In2AsBi (P-4m2)

In2AsBi was modelled from Al2AsSb (Pmm2; itself made from InSb by substitution) by replacing Al by In, then replacing Sb by Bi.

How was it computed?
Structure relaxed by PBEsol in the program GPAW. Relaxed separately: the machine-learned potential PET-MAD-S 1.6, r2SCAN (our DFT code) and LDA (our DFT code).

Computing times, on virtual CPUs of a shared Intel Xeon (Granite Rapids) server
Method | k-points | One run
PBEsol (GPAW) | 7×7×13 | not given
LDA (our DFT code) | 7×7×13 | 27 s on 1 CPU
r2SCAN (our DFT code) | 7×7×13 | 1.7 min on 1 CPU
PET-MAD-S 1.6 | n/a | under 1 s on 1 CPU
One run is the wall time to compute the 4-atom cell from scratch, at fixed geometry with those k-points, plus any analysis of its bands, orbitals and charges, which differs between methods.

A machine-learned potential finds that this structure, once disturbed, distorts and gains at least 80 meV per atom. The Fermi velocity is from interpolated bands, which at times puts it 10 to 20% too low. The density of states is a broadened average over interpolated bands, and can be 20% or more from the value at the Fermi level itself. The k-mesh alone can make changes of about 3% in the density of states, so its trend here is hardly resolved.

What does the calculation predict?
Property | PBEsol | PET-MAD-S 1.6 | r2SCAN | LDA
Formation energy (eV/atom) | 0.054 | 0.037 | 0.039 | 0.052
Volume per atom (Å³) | 25.62 | 26.48 | 26.49 | 25.01
Bulk modulus (GPa) | n/a | 54 | n/a | n/a
Density of states at E_F (states/eV per atom) | 0.42 | n/a | 0.40 | 0.41
Highest phonon at Γ (cm⁻¹) | 152 | 144 | 143 | 154
Mean Fermi velocity (10⁵ m/s) | 9.8 | n/a | 10.1 | 9.9

It has no band gap in PBEsol, and the states at the Fermi level are mainly Bi p, As p and In s. Local-orbital vdW-DF in the program SIESTA disagrees on the volume per atom, giving 30.11 Å³.

What is known of its stability?
At 0 K, PBEsol finds no imaginary vibration at the zone centre, though PET-MAD-S 1.6 finds it unstable, with imaginary vibration in a supercell of 64 atoms (down to 133i cm⁻¹). In PBEsol it is unstable against its elements.

Where are the atoms?
The crystal is tetragonal, P-4m2 (No. 115), with a = 5.650 Å, c = 3.211 Å. Its sites are In 2g (0, 1/2, 0.405); As 1d (0, 0, 1/2); Bi 1b (1/2, 1/2, 0).